Computed properties of Au2InAsSe4 (I-4)

Au2InAsSe4 was built from Ag2GaAsSe4 (I-4) by replacing Ag by Au, then replacing Ga by In.

HSE06: hybrid DFT (VASP), gave the structure
r2SCAN: meta-GGA DFT (VASP), relaxed for itself
PET-OMat-S: machine-learned potential, relaxed for itself
MN15-L: meta-GGA DFT (VASP), at the HSE06 geometry

Computing times, on virtual CPUs of a shared Intel Xeon server
Method | k-points | One run
HSE06 (VASP) | 3×3×3 | 5 min on 8 CPUs
r2SCAN (VASP) | 5×5×5 | 5.3 min on 1 CPU
MN15-L (VASP) | 5×5×5 | 21 min on 2 CPUs
mBJ (VASP) | 5×5×5 | 20 min on 1 CPU
HSE12s (VASP) | 3×3×3 | 3.7 min on 8 CPUs
PET-OMat-S | n/a | under 1 s on 1 CPU
One run is the wall time to compute the 8-atom cell from scratch, at fixed geometry with those k-points, plus any analysis of its bands, orbitals and charges, which differs between methods. Semilocal runs correct the energies, forces and stresses of HSE06 (VASP) for a coarse k-mesh, and a single run's time leaves them out.

A machine-learned potential finds that this structure, once disturbed, distorts and gains at least 72 meV per atom. MN15-L is a nonseparable meta-GGA of the Minnesota family, fitted mostly to molecules. MN15-L typically makes a semiconductor's gap 0.5 eV too narrow. The HSE06 k-mesh is coarse, which can put its gap about 0.05 eV off.

The crystal is tetragonal (I-4). Its primitive cell in POSCAR format:
Au2InAsSe4
1.0
-3.0342 3.0342 5.984
3.0342 -3.0342 5.984
3.0342 3.0342 -5.984
In As Se Au
1 1 4 2
Direct
0.5 0.5 0
0.75 0.25 0.5
0.3764 0.8763 0.0014
0.1237 0.1251 0.5001
0.8749 0.375 0.9986
0.625 0.6236 0.4999
0 0 0
0.25 0.75 0.5

In has 4 Se at 2.62 Å; As has 4 Se at 2.61 Å; Au has 4 Se at 2.62 Å.

At 0 K, PET-OMat-S finds a vibration that is very soft or unstable.

Method | Band gap (eV) | Formation energy (eV/atom) | Volume per atom (Å³) | Harmonic-mean electron mass (m_e)
HSE06 | 0.85 | −0.100 | 27.55 | 0.279
r2SCAN | 0.46 | −0.089 | 27.55 | 0.251
PET-OMat-S | n/a | −0.097 | 28.45 | n/a
MN15-L | 0.54 | n/a | n/a | 0.261

In HSE06 the gap is indirect; the valence edge is mainly Se p and Au d. PBEsol in the program VASP disagrees on the band gap, giving 0.18 eV. Local-orbital PBEsol in the program GPAW disagrees on the band gap, giving 0.21 eV.